Relaxed structures: Hf3TiCr2Si4

A uniaxial stress strained Hf3TiCr2Si4 along [100]. Positive strain is tensile. Indices refer to the conventional cell of the ordered crystal (Amm2). On the tetragonal axes of the simpler crystal in which Ti and Hf aren't told apart, [100] is of the type <001>. The atoms and the rest of the lattice relaxed, so that the only stress is the imposed one.

Hf3TiCr2Si4 (Amm2), relaxed in r2SCAN:
{"group": "Amm2", "cell": {"a": 3.754, "b": 9.162, "c": 8.989}, "sites": [["Cr", "4e", 0.5, 0.2485, 0.2516], ["Hf", "2a", 0, 0, 0.3286], ["Hf", "4d", 0, 0.175, 0.9963], ["Si", "2b", 0.5, 0, 0.1283], ["Si", "2b", 0.5, 0, 0.8599], ["Si", "4e", 0.5, 0.1288, 0.5076], ["Ti", "2a", 0, 0, 0.6723]]}

Hf3TiCr2Si4 (Amm2), -1% uniaxial strain along [100], relaxed in r2SCAN:
{"group": "Amm2", "cell": {"a": 3.716, "b": 9.188, "c": 9.015}, "sites": [["Cr", "4e", 0.5, 0.2486, 0.2515], ["Hf", "2a", 0, 0, 0.3285], ["Hf", "4d", 0, 0.175, 0.9962], ["Si", "2b", 0.5, 0, 0.1278], ["Si", "2b", 0.5, 0, 0.8603], ["Si", "4e", 0.5, 0.1284, 0.5078], ["Ti", "2a", 0, 0, 0.6723]]}

Hf3TiCr2Si4 (Amm2), -1% uniaxial strain along [100], relaxed in PBEsol:
{"group": "Amm2", "cell": {"a": 3.703, "b": 9.13, "c": 8.961}, "sites": [["Cr", "4e", 0.5, 0.2482, 0.2519], ["Hf", "2a", 0, 0, 0.3292], ["Hf", "4d", 0, 0.1744, 0.9958], ["Si", "2b", 0.5, 0, 0.1287], ["Si", "2b", 0.5, 0, 0.8587], ["Si", "4e", 0.5, 0.1295, 0.5082], ["Ti", "2a", 0, 0, 0.6716]]}

Hf3TiCr2Si4 (Amm2), -1% uniaxial strain along [100], relaxed in HSE06:
{"group": "Amm2", "cell": {"a": 3.697, "b": 9.229, "c": 9.007}, "sites": [["Cr", "4e", 0.5, 0.2491, 0.2513], ["Hf", "2a", 0, 0, 0.3278], ["Hf", "4d", 0, 0.1761, 0.9963], ["Si", "2b", 0.5, 0, 0.1268], ["Si", "2b", 0.5, 0, 0.8606], ["Si", "4e", 0.5, 0.127, 0.5082], ["Ti", "2a", 0, 0, 0.6731]]}

Hf3TiCr2Si4 (Amm2), +1% uniaxial strain along [100], relaxed in r2SCAN:
{"group": "Amm2", "cell": {"a": 3.791, "b": 9.137, "c": 8.963}, "sites": [["Cr", "4e", 0.5, 0.2485, 0.2517], ["Hf", "2a", 0, 0, 0.3286], ["Hf", "4d", 0, 0.175, 0.9963], ["Si", "2b", 0.5, 0, 0.1288], ["Si", "2b", 0.5, 0, 0.8595], ["Si", "4e", 0.5, 0.1293, 0.5074], ["Ti", "2a", 0, 0, 0.6723]]}

Hf3TiCr2Si4 (Amm2), +1% uniaxial strain along [100], relaxed in PBEsol:
{"group": "Amm2", "cell": {"a": 3.778, "b": 9.079, "c": 8.91}, "sites": [["Cr", "4e", 0.5, 0.2482, 0.252], ["Hf", "2a", 0, 0, 0.3292], ["Hf", "4d", 0, 0.1745, 0.9959], ["Si", "2b", 0.5, 0, 0.1296], ["Si", "2b", 0.5, 0, 0.858], ["Si", "4e", 0.5, 0.1303, 0.5079], ["Ti", "2a", 0, 0, 0.6717]]}

Hf3TiCr2Si4 (Amm2), +1% uniaxial strain along [100], relaxed in HSE06:
{"group": "Amm2", "cell": {"a": 3.772, "b": 9.179, "c": 8.95}, "sites": [["Cr", "4e", 0.5, 0.249, 0.2515], ["Hf", "2a", 0, 0, 0.3282], ["Hf", "4d", 0, 0.176, 0.9964], ["Si", "2b", 0.5, 0, 0.1279], ["Si", "2b", 0.5, 0, 0.8596], ["Si", "4e", 0.5, 0.128, 0.5078], ["Ti", "2a", 0, 0, 0.6728]]}

Hf3TiCr2Si4 (Amm2), +2% uniaxial strain along [100], relaxed in r2SCAN:
{"group": "Amm2", "cell": {"a": 3.829, "b": 9.113, "c": 8.938}, "sites": [["Cr", "4e", 0.5, 0.2485, 0.2518], ["Hf", "2a", 0, 0, 0.3286], ["Hf", "4d", 0, 0.1751, 0.9964], ["Si", "2b", 0.5, 0, 0.1292], ["Si", "2b", 0.5, 0, 0.8591], ["Si", "4e", 0.5, 0.1297, 0.5072], ["Ti", "2a", 0, 0, 0.6724]]}

Hf3TiCr2Si4 (Amm2), +2% uniaxial strain along [100], relaxed in PBEsol:
{"group": "Amm2", "cell": {"a": 3.815, "b": 9.055, "c": 8.886}, "sites": [["Cr", "4e", 0.5, 0.2482, 0.2521], ["Hf", "2a", 0, 0, 0.3291], ["Hf", "4d", 0, 0.1745, 0.9959], ["Si", "2b", 0.5, 0, 0.13], ["Si", "2b", 0.5, 0, 0.8577], ["Si", "4e", 0.5, 0.1307, 0.5077], ["Ti", "2a", 0, 0, 0.6718]]}

Hf3TiCr2Si4 (Amm2), +2% uniaxial strain along [100], relaxed in HSE06:
{"group": "Amm2", "cell": {"a": 3.809, "b": 9.156, "c": 8.922}, "sites": [["Cr", "4e", 0.5, 0.249, 0.2516], ["Hf", "2a", 0, 0, 0.3283], ["Hf", "4d", 0, 0.176, 0.9965], ["Si", "2b", 0.5, 0, 0.1285], ["Si", "2b", 0.5, 0, 0.8591], ["Si", "4e", 0.5, 0.1284, 0.5076], ["Ti", "2a", 0, 0, 0.6728]]}

Hf3TiCr2Si4 (Amm2), +2% uniaxial strain along [100], other dimensions held, relaxed in r2SCAN:
{"group": "Amm2", "cell": {"a": 3.829, "b": 9.162, "c": 8.989}, "sites": [["Cr", "4e", 0.5, 0.2486, 0.2517], ["Hf", "2a", 0, 0, 0.3286], ["Hf", "4d", 0, 0.1751, 0.9964], ["Si", "2b", 0.5, 0, 0.1291], ["Si", "2b", 0.5, 0, 0.8594], ["Si", "4e", 0.5, 0.1296, 0.5072], ["Ti", "2a", 0, 0, 0.6724]]}

Hf3TiCr2Si4 (Amm2), +2% uniaxial strain along [100], other dimensions held, relaxed in PBEsol:
{"group": "Amm2", "cell": {"a": 3.815, "b": 9.104, "c": 8.935}, "sites": [["Cr", "4e", 0.5, 0.2482, 0.2521], ["Hf", "2a", 0, 0, 0.3292], ["Hf", "4d", 0, 0.1745, 0.9959], ["Si", "2b", 0.5, 0, 0.1299], ["Si", "2b", 0.5, 0, 0.8579], ["Si", "4e", 0.5, 0.1306, 0.5077], ["Ti", "2a", 0, 0, 0.6717]]}

Hf3TiCr2Si4 (Amm2), +2% uniaxial strain along [100], other dimensions held, relaxed in HSE06:
{"group": "Amm2", "cell": {"a": 3.809, "b": 9.204, "c": 8.978}, "sites": [["Cr", "4e", 0.5, 0.2491, 0.2515], ["Hf", "2a", 0, 0, 0.3282], ["Hf", "4d", 0, 0.1761, 0.9964], ["Si", "2b", 0.5, 0, 0.1282], ["Si", "2b", 0.5, 0, 0.8595], ["Si", "4e", 0.5, 0.1282, 0.5076], ["Ti", "2a", 0, 0, 0.6729]]}
